Crystal record: HoTb2Co4Si4 (Immm)

The starting structure is that of Ho3Cu4Si4 (Immm), with the Ho on one of its sites replaced by Tb, and Cu replaced by Co.

Method
VASP relaxed the atoms and the lattice in PBE, with PBE PAW potentials (Si, Co, Tb_3, Ho_3), a 520 eV cutoff, Gaussian smearing of 0.1 eV and 7×7×7 k-points along the computed cell's own vectors. The spins are collinear and spin–orbit coupling is left out, so no moment has an orbital part. An atom's moment is the part within a sphere round it, so the atoms' moments needn't add up to the cell's. In a test, a search of spin orders like the one below ended with antiparallel spins for three in four known antiferromagnets, and with parallel ones for seven in eight ferromagnets.

Computing times, on virtual CPUs of a shared server
Method | k-points | Work | Runs | Total CPU time
PBE (VASP) | 7×7×7 | 1 cell of 11 atoms, relaxed | 7 | 6.3 h
A total includes any relaxation, mostly from another method's geometry, and further runs for band edges, spin states, other properties or references, whose cells and meshes can differ.

The 4f electrons of Tb are frozen in the core, as in Tb³⁺, so no computed moment includes theirs. By Hund's rules the free ion has 9 μB, from spin and orbit together, and a crystal's field can lower that. The 4f electrons of Ho are frozen in the core, as in Ho³⁺, so no computed moment includes theirs. By Hund's rules the free ion has 10 μB, from spin and orbit together, and a crystal's field can lower that. The PBE formation energy is against the pure elements, each relaxed by the same method, and has no fitted corrections. In a test on known compounds, such values lay typically 0.05 eV per atom from measured enthalpies, and over 0.18 in one case of ten. It doesn't show whether the crystal is stable against other compounds.

Results
Net spin moment of the 11-atom cell, without the 4f electrons of Tb and Ho: PBE gives 0.17 μB
Formation energy: PBE gives −0.649 eV/atom
Volume: PBE gives 15.80 Å³ per atom

In PBE the state given has no atom with a moment of 0.1 μB or more, and no gap or one of under 0.1 eV. Its spins started with sizes of 2.5 μB on Co. The crystal was first relaxed from a start with parallel spins, and two other patterns of signs were then tried at that geometry. The first state is the one given. The nearest other had no atom with a moment of 0.1 μB or more, with a net moment of 0.00 μB for this cell, and lay within 1 meV per atom of Co of it, above or below. So small a difference leaves the true order open. The relaxation kept the symmetry of the atoms and their starting spins. Any distortions of under 0.02 Å were then averaged out.

Structure
The crystal is orthorhombic (Immm). Its 11-atom cell in extended XYZ format, in Å:
11
Lattice="-4.0027 0 0 0 6.5754 0 2.0013 -3.2877 -6.6048" pbc="T T T"
Si 0 1.238 0
Si 0 5.338 0
Si 0 0 -3.734
Si -2.001 3.288 -2.871
Co -2.001 -1.263 -4.298
Co 0 2.024 -2.307
Co -2.001 1.263 -4.298
Co 0 4.551 -2.307
Tb 0 3.288 -4.889
Tb -2.001 0 -1.715
Ho -2.001 3.288 0

Spin moments in μB, without the 4f electrons of Tb and Ho, in the same order of atoms:
PBE: 0.00 0.00 0.00 0.00 0.04 0.04 0.04 0.04 0.00 0.00 −0.01